Relaxed structures: Nb8In

In Nb8In, every In atom was replaced by Al, Ga, Tl or Pb. Each began in the structure of Nb8In, and the atoms and the lattice relaxed within its symmetry.

Nb8In (I4/mmm), relaxed in PBEsol:
{"group": "I4/mmm", "cell": {"a": 9.83, "c": 3.341}, "sites": [["In", "2a", 0, 0, 0], ["Nb", "8h", 0.1712, 0.1712, 0.5], ["Nb", "8i", 0, 0.3345, 0]]}

Nb8In (I4/mmm), relaxed in r2SCAN+SOC:
{"group": "I4/mmm", "cell": {"a": 9.91, "c": 3.383}, "sites": [["In", "2a", 0, 0, 0], ["Nb", "8h", 0.1711, 0.1711, 0.5], ["Nb", "8i", 0, 0.3346, 0]]}

Nb8In (I4/mmm), relaxed in HSE06:
{"group": "I4/mmm", "cell": {"a": 9.88, "c": 3.374}, "sites": [["In", "2a", 0, 0, 0], ["Nb", "8h", 0.1716, 0.1716, 0.5], ["Nb", "8i", 0, 0.3354, 0]]}

Nb8Al (I4/mmm), relaxed in PBEsol:
{"group": "I4/mmm", "cell": {"a": 9.7, "c": 3.316}, "sites": [["Al", "2a", 0, 0, 0], ["Nb", "8h", 0.1655, 0.1655, 0.5], ["Nb", "8i", 0, 0.3301, 0]]}

Nb8Al (I4/mmm), relaxed in r2SCAN+SOC:
{"group": "I4/mmm", "cell": {"a": 9.764, "c": 3.361}, "sites": [["Al", "2a", 0, 0, 0], ["Nb", "8h", 0.165, 0.165, 0.5], ["Nb", "8i", 0, 0.3296, 0]]}

Nb8Ga (I4/mmm), relaxed in PBEsol:
{"group": "I4/mmm", "cell": {"a": 9.648, "c": 3.332}, "sites": [["Ga", "2a", 0, 0, 0], ["Nb", "8h", 0.1641, 0.1641, 0.5], ["Nb", "8i", 0, 0.33, 0]]}

Nb8Ga (I4/mmm), relaxed in r2SCAN+SOC:
{"group": "I4/mmm", "cell": {"a": 9.71, "c": 3.381}, "sites": [["Ga", "2a", 0, 0, 0], ["Nb", "8h", 0.1638, 0.1638, 0.5], ["Nb", "8i", 0, 0.3295, 0]]}

Nb8Tl (I4/mmm), relaxed in PBEsol:
{"group": "I4/mmm", "cell": {"a": 9.835, "c": 3.361}, "sites": [["Nb", "8h", 0.1718, 0.1718, 0.5], ["Nb", "8i", 0, 0.3352, 0], ["Tl", "2a", 0, 0, 0]]}

Nb8Tl (I4/mmm), relaxed in r2SCAN+SOC:
{"group": "I4/mmm", "cell": {"a": 9.899, "c": 3.406}, "sites": [["Nb", "8h", 0.1714, 0.1714, 0.5], ["Nb", "8i", 0, 0.3349, 0], ["Tl", "2a", 0, 0, 0]]}

Nb8Pb (I4/mmm), relaxed in PBEsol:
{"group": "I4/mmm", "cell": {"a": 9.886, "c": 3.358}, "sites": [["Nb", "8h", 0.1732, 0.1732, 0.5], ["Nb", "8i", 0, 0.3368, 0], ["Pb", "2a", 0, 0, 0]]}

Nb8Pb (I4/mmm), relaxed in r2SCAN+SOC:
{"group": "I4/mmm", "cell": {"a": 9.948, "c": 3.407}, "sites": [["Nb", "8h", 0.1724, 0.1724, 0.5], ["Nb", "8i", 0, 0.3365, 0], ["Pb", "2a", 0, 0, 0]]}

Nb8Pb (I4/mmm), relaxed in HSE06:
{"group": "I4/mmm", "cell": {"a": 9.916, "c": 3.396}, "sites": [["Nb", "8h", 0.1725, 0.1725, 0.5], ["Nb", "8i", 0, 0.337, 0], ["Pb", "2a", 0, 0, 0]]}

Nb8Al (I4/mmm), held on the lattice of Nb8In, relaxed in r2SCAN:
{"group": "I4/mmm", "cell": {"a": 9.913, "c": 3.381}, "sites": [["Al", "2a", 0, 0, 0], ["Nb", "8h", 0.1657, 0.1657, 0.5], ["Nb", "8i", 0, 0.33, 0]]}

Nb8Al (I4/mmm), held on the lattice of Nb8In, relaxed in PBEsol:
{"group": "I4/mmm", "cell": {"a": 9.83, "c": 3.341}, "sites": [["Al", "2a", 0, 0, 0], ["Nb", "8h", 0.1661, 0.1661, 0.5], ["Nb", "8i", 0, 0.3306, 0]]}

Nb8Al (I4/mmm), held on the lattice of Nb8In, relaxed in r2SCAN+SOC:
{"group": "I4/mmm", "cell": {"a": 9.91, "c": 3.383}, "sites": [["Al", "2a", 0, 0, 0], ["Nb", "8h", 0.1657, 0.1657, 0.5], ["Nb", "8i", 0, 0.3301, 0]]}
